Relaxed structures: MgY2Ni9

In MgY2Ni9, one Y atom in 6 was replaced by La or Hf. All runs used one cell of 36 atoms, in which the atoms and the lattice relaxed.

MgY2Ni9 (C2/m), spin-polarized, relaxed in PBEsol:
{"group": "C2/m", "cell": {"a": 8.393, "b": 4.846, "c": 8.433, "beta": 109.39}, "sites": [["Mg", "2a", 0, 0, 0], ["Ni", "2d", 0, 0.5, 0.5], ["Ni", "4i", 0.0815, 0.5, 0.2432], ["Ni", "4i", 0.1669, 0.5, 0.001], ["Ni", "8j", 0.1691, 0.2494, 0.7568], ["Y", "4i", 0.1363, 0, 0.4088]]}

La substituting for Y in MgY2Ni9 (C2/m), 1 in 6, spin-polarized, relaxed in PBEsol:
36
Lattice="-0.0006 -8.4042 -0.001 7.2774 -4.2016 -0.0019 -2.4274 1.4014 7.9903" pbc="T T T"
Mg -0.001 -8.392 0.008
Ni 2.456 -7.021 0.008
Mg 2.415 -4.208 0.008
Ni -0.004 -2.771 0.01
Ni 4.824 -2.813 0.009
Ni 6.074 -10.531 1.923
Ni 2.397 -8.404 1.937
Ni 1.22 -6.308 1.931
Ni 3.625 -6.279 1.937
Ni 6.077 -6.278 1.937
Ni 0.027 -4.197 1.925
Ni 4.849 -4.197 1.942
Ni 1.208 -2.101 1.943
Ni 3.623 -2.124 1.938
La 4.856 -8.407 3.233
Y 2.422 -4.2 3.27
Y -0.004 0.002 3.271
Ni 0.026 -5.618 3.996
Ni 4.851 -5.57 4.004
Ni 2.397 -1.417 4.005
Y 4.848 -11.195 4.734
Y 2.436 -7.009 4.711
Y -0.011 -2.805 4.736
Ni 0.007 -7.008 6.042
Ni 1.22 -4.906 6.042
Ni 3.633 -4.896 6.044
Ni 2.418 -2.806 6.05
Ni 1.205 -0.699 6.045
Ni 3.631 -9.105 6.077
Ni 4.848 -6.997 6.077
Ni -1.208 -4.906 6.08
Ni -1.213 -0.692 6.051
Mg 2.436 -7.01 7.916
Ni 0 -8.4 7.978
Ni -2.427 -4.202 7.984
Ni 2.423 -4.205 7.978

La substituting for Y in MgY2Ni9 (C2/m), 1 in 6, spin-polarized, relaxed in HSE06 (doubtful):
36
Lattice="0.0154 -8.4739 -0.0055 7.3617 -4.2503 -0.011 -2.4629 1.422 8.4828" pbc="T T T"
Ni 4.836 -11.232 -0.012
Mg 0.083 -8.442 0.01
Ni 7.258 -7.037 -0.012
Ni 0.104 -5.704 0.003
Mg 2.465 -4.315 0.01
Ni 6.166 -10.633 2.027
Ni 2.436 -8.476 2.033
Ni 3.671 -6.336 2.033
Ni 0.042 -4.238 2.038
Ni 1.247 -6.364 2.06
Ni 6.154 -6.33 2.056
Ni 4.907 -4.239 2.063
Ni 3.656 -2.156 2.062
Ni 1.222 -2.121 2.068
La 4.92 -8.484 3.338
Y 0.02 -8.475 3.392
Y 2.462 -4.245 3.392
Ni 0.048 -5.671 4.243
Ni 4.914 -5.629 4.239
Ni 2.43 -1.432 4.245
Y 4.932 -11.303 5.105
Y 2.467 -7.068 5.078
Y 0.006 -2.835 5.116
Ni 1.236 -9.177 6.389
Ni 3.695 -9.183 6.444
Ni 0.026 -7.062 6.416
Ni 4.913 -7.073 6.444
Ni 1.242 -4.956 6.416
Ni -1.21 -4.945 6.44
Ni 3.679 -4.946 6.389
Ni 2.457 -2.833 6.411
Ni -1.221 -0.702 6.416
Mg 2.406 -7.032 8.377
Ni 0.043 -5.668 8.473
Ni 2.388 -4.195 8.471
Ni -0.075 0.038 8.476

Hf substituting for Y in MgY2Ni9 (C2/m), 1 in 6, spin-polarized, relaxed in PBEsol:
36
Lattice="0 -8.3711 -0.0011 7.2495 -4.1855 -0.0023 -2.4184 1.3962 7.9203" pbc="T T T"
Ni 4.862 -11.154 0.003
Mg 4.822 -8.364 0.038
Ni 2.38 -6.955 0.006
Ni 0.009 -2.819 0.005
Ni 3.661 -10.417 1.944
Ni 2.475 -8.362 1.944
Ni 1.205 -6.276 1.94
Ni 3.646 -6.333 1.944
Ni 6.019 -6.334 1.944
Ni 4.832 -4.183 1.927
Ni 1.206 -2.093 1.928
Ni 6.005 -10.413 1.956
Ni -0.062 -4.18 1.958
Hf 4.828 -8.368 3.23
Y 2.418 -4.186 3.223
Y 0.001 -0.001 3.224
Ni 2.465 -9.736 3.952
Ni -0.049 -5.553 3.963
Ni 4.831 -5.637 3.952
Y 2.406 -6.97 4.68
Y 0.006 -2.787 4.666
Y 4.833 -2.798 4.665
Ni 1.209 -9.063 5.991
Ni 3.639 -9.061 5.958
Ni -0.01 -6.977 5.996
Ni 4.833 -6.992 5.958
Ni -1.226 -4.873 5.959
Ni 1.204 -4.874 5.996
Ni 3.62 -4.886 5.991
Ni 2.423 -2.792 5.987
Ni -1.204 -0.702 5.988
Ni -2.415 -4.186 7.917
Ni 2.417 -4.179 7.915
Mg 0.011 -2.783 7.903
Mg 4.833 -2.804 7.901
Ni -0.005 -0.004 7.916

Hf substituting for Y in MgY2Ni9 (C2/m), 1 in 6, spin-polarized, relaxed in HSE06 (doubtful):
36
Lattice="0.0013 -8.4568 -0.0018 7.3258 -4.2295 -0.0035 -2.4447 1.4115 8.4058" pbc="T T T"
Ni 2.516 -9.827 0.006
Ni 7.255 -9.826 0.009
Ni 2.342 -6.99 -0.001
Ni 4.886 -5.722 0.006
Ni 4.884 -2.929 -0.002
Ni 0.095 -2.765 0
Mg 4.883 -8.456 0.06
Ni 3.698 -10.524 2.068
Ni 6.068 -10.526 2.07
Ni 2.498 -8.447 2.072
Ni 3.682 -6.396 2.072
Ni 6.081 -6.396 2.068
Ni 1.216 -6.339 2.067
Ni -0.059 -4.218 2.073
Ni 4.881 -4.234 2.062
Ni 1.223 -2.109 2.064
Y 0.002 -8.455 3.346
Hf 4.882 -8.456 3.331
Y 2.441 -4.23 3.346
Ni 2.531 -9.819 4.192
Ni 4.887 -5.739 4.192
Ni -0.092 -5.584 4.192
Y 4.885 -11.256 5.011
Y 2.46 -7.058 5.035
Y -0.018 -2.829 5.014
Ni -0.001 -7.049 6.344
Ni -1.233 -4.926 6.337
Ni 1.222 -4.93 6.344
Ni 3.662 -4.927 6.343
Ni 2.44 -2.83 6.328
Ni -1.212 -0.697 6.33
Ni 1.214 -0.707 6.345
Ni 3.67 -9.164 6.351
Ni 4.889 -7.052 6.351
Mg -0.002 -2.818 8.383
Mg 4.881 -2.818 8.381
